Relaxed structures: Pd

Films of Pd with (110) faces were cut to different thicknesses. Each has the bulk's composition, and bare surfaces. The in-plane lattice was held at the bulk's, and all atoms relaxed.

The (110) surface of Pd (Fm-3m), 9.8 Å film, relaxed in PBE (GPAW):
7
Lattice="2.7867 0 0 0 3.9411 0 0 0 21.3618" pbc="T T F"
Pd 1.393 1.971 6.583
Pd 0 0 7.85
Pd 1.393 1.971 9.297
Pd 0 0 10.681
Pd 1.393 1.971 12.065
Pd 0 0 13.512
Pd 1.393 1.971 14.778
